Relaxed structures: ZrMoIr2Si2

Hydrostatic pressure was applied to ZrMoIr2Si2. The atoms and the lattice relaxed at each pressure.

ZrMoIr2Si2 (Pmc21), relaxed in r2SCAN (VASP):
{"group": "Pmc2_1", "cell": {"a": 3.854, "b": 7.276, "c": 6.442}, "sites": [["Ir", "2a", 0, 0.1876, 0.3516], ["Ir", "2b", 0.5, 0.3139, 0.644], ["Mo", "2a", 0, 0.4286, 0.9755], ["Si", "2a", 0, 0.1384, 0.731], ["Si", "2b", 0.5, 0.3829, 0.2739], ["Zr", "2b", 0.5, 0.0786, 0.0241]]}

ZrMoIr2Si2 (Pmc21), relaxed in revTPSS (VASP):
{"group": "Pmc2_1", "cell": {"a": 3.842, "b": 7.262, "c": 6.391}, "sites": [["Ir", "2a", 0, 0.1894, 0.3523], ["Ir", "2b", 0.5, 0.3133, 0.6437], ["Mo", "2a", 0, 0.4288, 0.975], ["Si", "2a", 0, 0.1369, 0.7325], ["Si", "2b", 0.5, 0.383, 0.2717], ["Zr", "2b", 0.5, 0.0776, 0.0246]]}

ZrMoIr2Si2 (Pmc21), relaxed in PBE (SIESTA):
{"group": "Pmc2_1", "cell": {"a": 3.884, "b": 7.327, "c": 6.46}, "sites": [["Ir", "2a", 0, 0.1888, 0.3515], ["Ir", "2b", 0.5, 0.3133, 0.6439], ["Mo", "2a", 0, 0.4287, 0.9748], ["Si", "2a", 0, 0.1374, 0.733], ["Si", "2b", 0.5, 0.3829, 0.2718], ["Zr", "2b", 0.5, 0.0782, 0.0249]]}

ZrMoIr2Si2 (Pmc21), at 2 GPa, relaxed in r2SCAN (VASP):
{"group": "Pmc2_1", "cell": {"a": 3.842, "b": 7.26, "c": 6.424}, "sites": [["Ir", "2a", 0, 0.1876, 0.3515], ["Ir", "2b", 0.5, 0.3138, 0.644], ["Mo", "2a", 0, 0.4284, 0.9754], ["Si", "2a", 0, 0.1381, 0.7313], ["Si", "2b", 0.5, 0.383, 0.2736], ["Zr", "2b", 0.5, 0.0787, 0.0243]]}

ZrMoIr2Si2 (Pmc21), at 2 GPa, relaxed in PBEsol (Quantum ESPRESSO):
{"group": "Pmc2_1", "cell": {"a": 3.831, "b": 7.228, "c": 6.363}, "sites": [["Ir", "2a", 0, 0.1894, 0.3517], ["Ir", "2b", 0.5, 0.3134, 0.644], ["Mo", "2a", 0, 0.4286, 0.9749], ["Si", "2a", 0, 0.137, 0.733], ["Si", "2b", 0.5, 0.383, 0.2717], ["Zr", "2b", 0.5, 0.0777, 0.0247]]}

ZrMoIr2Si2 (Pmc21), at 2 GPa, relaxed in PBE (SIESTA):
{"group": "Pmc2_1", "cell": {"a": 3.871, "b": 7.311, "c": 6.44}, "sites": [["Ir", "2a", 0, 0.1887, 0.3515], ["Ir", "2b", 0.5, 0.3133, 0.644], ["Mo", "2a", 0, 0.4286, 0.9749], ["Si", "2a", 0, 0.1371, 0.7333], ["Si", "2b", 0.5, 0.3828, 0.2714], ["Zr", "2b", 0.5, 0.0782, 0.025]]}

ZrMoIr2Si2 (Pmc21), at 4 GPa, relaxed in r2SCAN (VASP):
{"group": "Pmc2_1", "cell": {"a": 3.831, "b": 7.244, "c": 6.406}, "sites": [["Ir", "2a", 0, 0.1876, 0.3514], ["Ir", "2b", 0.5, 0.3137, 0.644], ["Mo", "2a", 0, 0.4283, 0.9754], ["Si", "2a", 0, 0.1378, 0.7315], ["Si", "2b", 0.5, 0.383, 0.2733], ["Zr", "2b", 0.5, 0.0788, 0.0243]]}

ZrMoIr2Si2 (Pmc21), at 4 GPa, relaxed in PBEsol (Quantum ESPRESSO):
{"group": "Pmc2_1", "cell": {"a": 3.821, "b": 7.213, "c": 6.346}, "sites": [["Ir", "2a", 0, 0.1894, 0.3517], ["Ir", "2b", 0.5, 0.3133, 0.6441], ["Mo", "2a", 0, 0.4284, 0.9749], ["Si", "2a", 0, 0.1367, 0.7332], ["Si", "2b", 0.5, 0.3831, 0.2714], ["Zr", "2b", 0.5, 0.0777, 0.0248]]}

ZrMoIr2Si2 (Pmc21), at 4 GPa, relaxed in PBE (SIESTA):
{"group": "Pmc2_1", "cell": {"a": 3.859, "b": 7.294, "c": 6.42}, "sites": [["Ir", "2a", 0, 0.1887, 0.3515], ["Ir", "2b", 0.5, 0.3132, 0.644], ["Mo", "2a", 0, 0.4285, 0.975], ["Si", "2a", 0, 0.1368, 0.7335], ["Si", "2b", 0.5, 0.3828, 0.271], ["Zr", "2b", 0.5, 0.0782, 0.025]]}

ZrMoIr2Si2 (Pmc21), at 8 GPa, relaxed in r2SCAN (VASP):
{"group": "Pmc2_1", "cell": {"a": 3.811, "b": 7.215, "c": 6.373}, "sites": [["Ir", "2a", 0, 0.1876, 0.3514], ["Ir", "2b", 0.5, 0.3136, 0.6441], ["Mo", "2a", 0, 0.4281, 0.9754], ["Si", "2a", 0, 0.1372, 0.7319], ["Si", "2b", 0.5, 0.383, 0.2727], ["Zr", "2b", 0.5, 0.0788, 0.0244]]}

ZrMoIr2Si2 (Pmc21), at 8 GPa, relaxed in PBEsol (Quantum ESPRESSO):
{"group": "Pmc2_1", "cell": {"a": 3.801, "b": 7.183, "c": 6.313}, "sites": [["Ir", "2a", 0, 0.1894, 0.3516], ["Ir", "2b", 0.5, 0.3133, 0.6442], ["Mo", "2a", 0, 0.4283, 0.9748], ["Si", "2a", 0, 0.1362, 0.7336], ["Si", "2b", 0.5, 0.3831, 0.2708], ["Zr", "2b", 0.5, 0.0777, 0.0249]]}

ZrMoIr2Si2 (Pmc21), at 8 GPa, relaxed in revTPSS (VASP):
{"group": "Pmc2_1", "cell": {"a": 3.802, "b": 7.201, "c": 6.324}, "sites": [["Ir", "2a", 0, 0.1893, 0.3522], ["Ir", "2b", 0.5, 0.3133, 0.6439], ["Mo", "2a", 0, 0.4283, 0.975], ["Si", "2a", 0, 0.1358, 0.7334], ["Si", "2b", 0.5, 0.3829, 0.2707], ["Zr", "2b", 0.5, 0.0776, 0.0248]]}

ZrMoIr2Si2 (Pmc21), at 8 GPa, relaxed in PBE (SIESTA):
{"group": "Pmc2_1", "cell": {"a": 3.838, "b": 7.263, "c": 6.384}, "sites": [["Ir", "2a", 0, 0.1888, 0.3515], ["Ir", "2b", 0.5, 0.3132, 0.6441], ["Mo", "2a", 0, 0.4283, 0.9749], ["Si", "2a", 0, 0.1362, 0.734], ["Si", "2b", 0.5, 0.3829, 0.2703], ["Zr", "2b", 0.5, 0.0782, 0.0252]]}
